Relaxed structures: Na3Ca3InP4

One point defect at a time was put into Na3Ca3InP4: Ca-on-Na antisite; P vacancy (4-fold site); Ca vacancy. The perfect cell has 44 atoms. Its lattice was held, and the atoms relaxed.

Na3Ca3InP4 (P63mc), relaxed in r2SCAN:
{"group": "P6_3mc", "cell": {"a": 9.355, "c": 7.105}, "sites": [["Ca", "6c", 0.056, 0.528, 0.6659], ["In", "2b", "1/3", "2/3", 0.2858], ["Na", "6c", 0.1364, 0.2728, 0.0034], ["P", "2b", "1/3", "2/3", 0.9232], ["P", "6c", 0.1862, 0.3724, 0.4043]]}

Na3Ca3InP4 (P63mc), relaxed in PBEsol:
{"group": "P6_3mc", "cell": {"a": 9.312, "c": 7.023}, "sites": [["Ca", "6c", 0.0556, 0.5278, 0.334], ["In", "2b", "1/3", "2/3", 0.7129], ["Na", "6c", 0.1369, 0.2738, 0.9991], ["P", "2b", "1/3", "2/3", 0.078], ["P", "6c", 0.1862, 0.3725, 0.5933]]}

Na3Ca3InP4 (P63mc), relaxed in r2SCAN+D4:
{"group": "P6_3mc", "cell": {"a": 9.326, "c": 7.083}, "sites": [["Ca", "6c", 0.0555, 0.5277, 0.334], ["In", "2b", "1/3", "2/3", 0.7138], ["Na", "6c", 0.1362, 0.2724, 0.9967], ["P", "2b", "1/3", "2/3", 0.0769], ["P", "6c", 0.1859, 0.3718, 0.5958]]}

A neutral Ca-on-Na antisite in Na3Ca3InP4 (P63mc), 44-atom cell, relaxed in r2SCAN:
44
Lattice="9.3546 0 0 -4.6773 8.1013 0 0 0 14.2107" pbc="T T T"
Na -0.006 2.141 0.064
Na 2.82 7.035 0.064
Ca 4.785 0.476 1.201
Ca 6.657 3.719 1.201
Ca 2.739 3.82 1.232
In -0.014 5.409 2.021
P -2.118 6.624 2.767
P -0.031 3.029 2.863
P 2.039 6.613 2.863
P 4.686 2.695 3.019
Na 1.881 1.117 3.566
Na 4.65 5.914 3.566
Na 7.505 1.068 3.677
Ca -2.001 4.3 4.725
Ca -0.047 7.684 4.725
Ca 1.91 4.298 4.759
In 4.66 2.71 5.603
P 2.588 1.511 6.412
P 6.731 1.514 6.443
P 4.663 5.104 6.412
P -0.066 5.439 6.553
Na -0.011 2.205 7.127
Na 2.762 7.009 7.127
Na -2.827 7.033 7.202
Ca 4.665 0.452 8.265
Ca 2.729 3.825 8.307
Ca 6.618 3.835 8.265
In -0.011 5.407 9.139
P 0.04 3.011 9.959
P -2.065 6.593 10.046
P 2.09 6.561 9.959
P 4.694 2.691 10.126
Na 7.55 1.042 10.616
Na 1.926 1.105 10.691
Na 4.684 5.881 10.691
Ca -1.934 4.168 11.776
Ca 1.923 4.29 11.848
Ca 0.101 7.692 11.776
In 4.676 2.701 12.706
P 6.77 1.492 13.47
P 2.598 1.512 13.569
P 4.667 5.096 13.569
P -0.114 5.467 13.639
Ca -2.661 6.937 14.138

A neutral Ca-on-Na antisite in Na3Ca3InP4 (P63mc), 44-atom cell, relaxed in PBEsol:
44
Lattice="9.312 0 0 -4.656 8.0644 0 0 0 14.0468" pbc="T T T"
Na -0.003 2.124 0.056
Na 2.815 7.005 0.056
Ca 4.764 0.468 1.186
Ca 6.633 3.705 1.186
Ca 2.722 3.805 1.216
In -0.014 5.384 2.001
P -2.11 6.594 2.73
P -0.036 3.019 2.851
P 2.023 6.586 2.851
P 4.663 2.684 2.976
Na 1.876 1.116 3.498
Na 4.627 5.882 3.498
Na 7.461 1.069 3.633
Ca -2.002 4.291 4.669
Ca 1.902 4.278 4.704
Ca -0.061 7.653 4.669
In 4.639 2.698 5.546
P 2.576 1.504 6.351
P 6.697 1.51 6.395
P 4.642 5.082 6.351
P -0.074 5.419 6.471
Na -0.013 2.211 7.018
Na 2.735 6.97 7.018
Na -2.823 7.006 7.124
Ca 4.64 0.446 8.17
Ca 2.714 3.81 8.213
Ca 6.59 3.823 8.17
In -0.013 5.384 9.045
P 0.047 2.997 9.856
P 2.084 6.525 9.856
P 4.675 2.677 10.002
P -2.051 6.56 9.968
Na 7.509 1.041 10.449
Na 1.925 1.101 10.56
Na 4.665 5.847 10.56
Ca -1.924 4.133 11.645
Ca 0.114 7.664 11.645
Ca 1.917 4.269 11.712
In 4.65 2.692 12.569
P 6.739 1.486 13.317
P 2.592 1.498 13.436
P 4.655 5.07 13.436
P -0.108 5.439 13.471
Ca -2.627 6.893 13.945

A neutral Ca-on-Na antisite in Na3Ca3InP4 (P63mc), 44-atom cell, relaxed in r2SCAN+D4:
44
Lattice="9.3262 0 0 -4.6631 8.0768 0 0 0 14.1667" pbc="T T T"
Na -0.006 2.135 0.064
Na 2.811 7.014 0.064
Ca 4.768 0.472 1.195
Ca 6.638 3.711 1.195
Ca 2.725 3.811 1.227
In -0.015 5.393 2.016
P -2.117 6.607 2.758
P -0.031 3.016 2.855
P 2.036 6.595 2.855
P 4.67 2.688 3.009
Na 1.875 1.114 3.554
Na 4.636 5.896 3.554
Na 7.485 1.063 3.662
Ca -1.997 4.286 4.71
Ca 1.908 4.283 4.744
Ca -0.047 7.664 4.71
In 4.646 2.702 5.588
P 2.577 1.504 6.393
P 6.716 1.507 6.421
P 4.649 5.093 6.393
P -0.065 5.422 6.533
Na -0.011 2.197 7.103
Na 2.755 6.987 7.103
Na -2.819 7.012 7.181
Ca 4.653 0.448 8.24
Ca 6.602 3.823 8.24
Ca 2.718 3.816 8.282
In -0.012 5.391 9.115
P 0.04 2.997 9.927
P 2.088 6.544 9.927
P -2.063 6.575 10.017
P 4.68 2.682 10.094
Na 7.533 1.035 10.588
Na 1.92 1.102 10.657
Na 4.669 5.863 10.657
Ca -1.931 4.152 11.741
Ca 0.102 7.673 11.741
Ca 1.922 4.275 11.814
In 4.662 2.693 12.669
P 6.755 1.485 13.428
P 2.585 1.508 13.525
P 4.649 5.084 13.525
P -0.111 5.449 13.596
Ca -2.657 6.919 14.088

A neutral P vacancy (4-fold site) in Na3Ca3InP4 (P63mc), 44-atom cell, spin-polarized, relaxed in r2SCAN:
{"group": "P3m1", "cell": {"a": 9.355, "c": 14.211}, "sites": [["Ca", "3d", 0.0419, 0.5209, 0.3332], ["Ca", "3d", 0.0626, 0.5313, 0.8285], ["Ca", "3d", 0.5284, 0.0567, 0.0817], ["Ca", "3d", 0.5297, 0.0594, 0.5892], ["In", "1b", "1/3", "2/3", 0.1462], ["In", "1b", "1/3", "2/3", 0.594], ["In", "1c", "2/3", "1/3", 0.3978], ["In", "1c", "2/3", "1/3", 0.8954], ["Na", "3d", 0.1296, 0.2593, 0.5066], ["Na", "3d", 0.1361, 0.2723, 0.0041], ["Na", "3d", 0.2623, 0.1311, 0.7505], ["Na", "3d", 0.2684, 0.1342, 0.252], ["P", "1b", "1/3", "2/3", 0.9643], ["P", "1c", "2/3", "1/3", 0.214], ["P", "1c", "2/3", "1/3", 0.7154], ["P", "3d", 0.1874, 0.3749, 0.2096], ["P", "3d", 0.1918, 0.3836, 0.6955], ["P", "3d", 0.3706, 0.1853, 0.9537], ["P", "3d", 0.3717, 0.1859, 0.4526]]}

A neutral P vacancy (4-fold site) in Na3Ca3InP4 (P63mc), 44-atom cell, spin-polarized, relaxed in PBEsol:
{"group": "P3m1", "cell": {"a": 9.312, "c": 14.047}, "sites": [["Ca", "3d", 0.0385, 0.5192, 0.3299], ["Ca", "3d", 0.0612, 0.5306, 0.8295], ["Ca", "3d", 0.5286, 0.0571, 0.0815], ["Ca", "3d", 0.5296, 0.0592, 0.5885], ["In", "1b", "1/3", "2/3", 0.1458], ["In", "1b", "1/3", "2/3", 0.6034], ["In", "1c", "2/3", "1/3", 0.3987], ["In", "1c", "2/3", "1/3", 0.8958], ["Na", "3d", 0.1278, 0.2555, 0.5064], ["Na", "3d", 0.136, 0.272, 0.0033], ["Na", "3d", 0.2631, 0.1315, 0.7503], ["Na", "3d", 0.2649, 0.1324, 0.2508], ["P", "1b", "1/3", "2/3", 0.9631], ["P", "1c", "2/3", "1/3", 0.2139], ["P", "1c", "2/3", "1/3", 0.7142], ["P", "3d", 0.1876, 0.3751, 0.2103], ["P", "3d", 0.1912, 0.3824, 0.6968], ["P", "3d", 0.3706, 0.1853, 0.954], ["P", "3d", 0.3712, 0.1856, 0.4533]]}

A neutral P vacancy (4-fold site) in Na3Ca3InP4 (P63mc), 44-atom cell, spin-polarized, relaxed in r2SCAN+D4:
{"group": "P3m1", "cell": {"a": 9.326, "c": 14.167}, "sites": [["Ca", "3d", 0.0422, 0.5211, 0.3339], ["Ca", "3d", 0.062, 0.531, 0.8285], ["Ca", "3d", 0.5281, 0.0561, 0.0819], ["Ca", "3d", 0.5296, 0.0593, 0.5894], ["In", "1b", "1/3", "2/3", 0.1464], ["In", "1b", "1/3", "2/3", 0.5913], ["In", "1c", "2/3", "1/3", 0.3976], ["In", "1c", "2/3", "1/3", 0.8959], ["Na", "3d", 0.129, 0.2579, 0.5068], ["Na", "3d", 0.1359, 0.2718, 0.0047], ["Na", "3d", 0.2616, 0.1308, 0.7503], ["Na", "3d", 0.2688, 0.1344, 0.2521], ["P", "1b", "1/3", "2/3", 0.9644], ["P", "1c", "2/3", "1/3", 0.2139], ["P", "1c", "2/3", "1/3", 0.7158], ["P", "3d", 0.1872, 0.3744, 0.2096], ["P", "3d", 0.1918, 0.3837, 0.6946], ["P", "3d", 0.3697, 0.1848, 0.9534], ["P", "3d", 0.3713, 0.1856, 0.4525]]}

A neutral Ca vacancy in Na3Ca3InP4 (P63mc), 44-atom cell, relaxed in r2SCAN:
43
Lattice="9.3546 0 0 -4.6773 8.1013 0 0 0 14.2107" pbc="T T T"
Na -2.815 7.026 0.044
Ca 4.651 0.432 1.2
Ca 6.628 3.857 1.2
Ca 2.647 3.873 1.334
In -0.054 5.432 2.129
P -0.138 3.003 2.712
P 2.007 6.72 2.712
P -2.145 6.639 2.932
P 4.727 2.672 3
Na 7.368 1.147 3.495
Na 1.919 1.357 3.766
Na 4.462 5.761 3.766
Ca -1.944 4.275 4.758
Ca 0.003 7.647 4.758
In 4.582 2.756 5.558
P 6.757 1.5 6.345
P 2.748 1.364 6.576
P 4.87 5.039 6.576
P 0.01 5.395 6.634
Na 0.102 2.27 6.831
Na 2.763 6.878 6.831
Na -2.658 6.935 7.249
Ca 2.722 3.829 8.17
Ca 4.848 0.39 8.29
Ca 6.763 3.707 8.29
In 0.007 5.397 9.183
P 0.006 3.006 9.988
P 2.077 6.593 9.988
P 4.713 2.68 10.116
P -2.041 6.579 10.089
Na 1.999 1.148 10.55
Na 4.683 5.796 10.55
Na 7.542 1.047 10.739
Ca -1.984 4.26 11.858
Ca 1.926 4.289 11.874
Ca -0.004 7.689 11.858
In 4.639 2.723 12.705
P 2.58 1.54 13.521
P 6.71 1.527 13.508
P 4.634 5.097 13.521
P -0.062 5.437 13.693
Na -0.028 2.234 14.163
Na 2.729 7.008 14.163

A neutral Ca vacancy in Na3Ca3InP4 (P63mc), 44-atom cell, relaxed in PBEsol:
43
Lattice="9.312 0 0 -4.656 8.0644 0 0 0 14.0468" pbc="T T T"
Na -2.803 6.995 0.027
Ca 4.623 0.426 1.189
Ca 6.599 3.847 1.189
Ca 2.627 3.86 1.321
In -0.061 5.411 2.121
P -0.14 2.992 2.694
P 1.995 6.69 2.694
P -2.144 6.614 2.923
P 4.708 2.658 2.961
Na 7.325 1.147 3.43
Na 1.918 1.356 3.719
Na 4.44 5.725 3.719
Ca -1.946 4.253 4.705
Ca 0 7.623 4.705
In 4.568 2.739 5.512
P 6.73 1.49 6.28
P 2.745 1.353 6.535
P 4.856 5.011 6.535
P 0.027 5.361 6.543
Na 0.111 2.261 6.702
Na 2.753 6.838 6.702
Na -2.618 6.888 7.147
Ca 2.697 3.819 8.073
Ca 4.847 0.38 8.199
Ca 6.75 3.676 8.199
In -0.001 5.377 9.085
P 0.002 2.997 9.893
P 2.062 6.564 9.893
P 4.693 2.667 9.988
P -2.035 6.551 10
Na 2.002 1.152 10.379
Na 4.66 5.754 10.379
Na 7.511 1.04 10.62
Ca -1.985 4.241 11.724
Ca 1.917 4.27 11.739
Ca -0.009 7.663 11.724
In 4.616 2.711 12.566
P 2.566 1.537 13.382
P 6.674 1.523 13.379
P 4.607 5.074 13.382
P -0.069 5.416 13.534
Na -0.03 2.238 13.98
Na 2.703 6.972 13.98

A neutral Ca vacancy in Na3Ca3InP4 (P63mc), 44-atom cell, relaxed in r2SCAN+D4:
43
Lattice="9.3262 0 0 -4.6631 8.0768 0 0 0 14.1667" pbc="T T T"
Na -2.809 7.006 0.043
Ca 4.635 0.425 1.194
Ca 6.612 3.85 1.194
Ca 2.638 3.861 1.332
In -0.052 5.415 2.13
P -0.133 2.989 2.709
P 2.008 6.697 2.709
P -2.144 6.622 2.923
P 4.716 2.662 2.989
Na 7.349 1.142 3.482
Na 1.912 1.347 3.754
Na 4.453 5.747 3.754
Ca -1.943 4.258 4.744
Ca 0.004 7.63 4.744
In 4.561 2.751 5.542
P 6.736 1.495 6.324
P 2.734 1.358 6.556
P 4.854 5.03 6.556
P 0.016 5.375 6.608
Na 0.1 2.262 6.806
Na 2.754 6.86 6.806
Na -2.65 6.914 7.225
Ca 2.706 3.822 8.144
Ca 4.833 0.389 8.267
Ca 6.743 3.696 8.267
In 0.005 5.382 9.154
P 0.005 2.993 9.954
P 2.074 6.576 9.954
P 4.695 2.674 10.084
P -2.04 6.562 10.058
Na 1.992 1.145 10.513
Na 4.668 5.779 10.513
Na 7.525 1.04 10.708
Ca -1.98 4.245 11.821
Ca 1.924 4.274 11.836
Ca -0.003 7.669 11.821
In 4.627 2.713 12.67
P 2.57 1.532 13.48
P 6.695 1.519 13.468
P 4.621 5.086 13.48
P -0.062 5.42 13.652
Na -0.026 2.225 14.12
Na 2.723 6.987 14.12
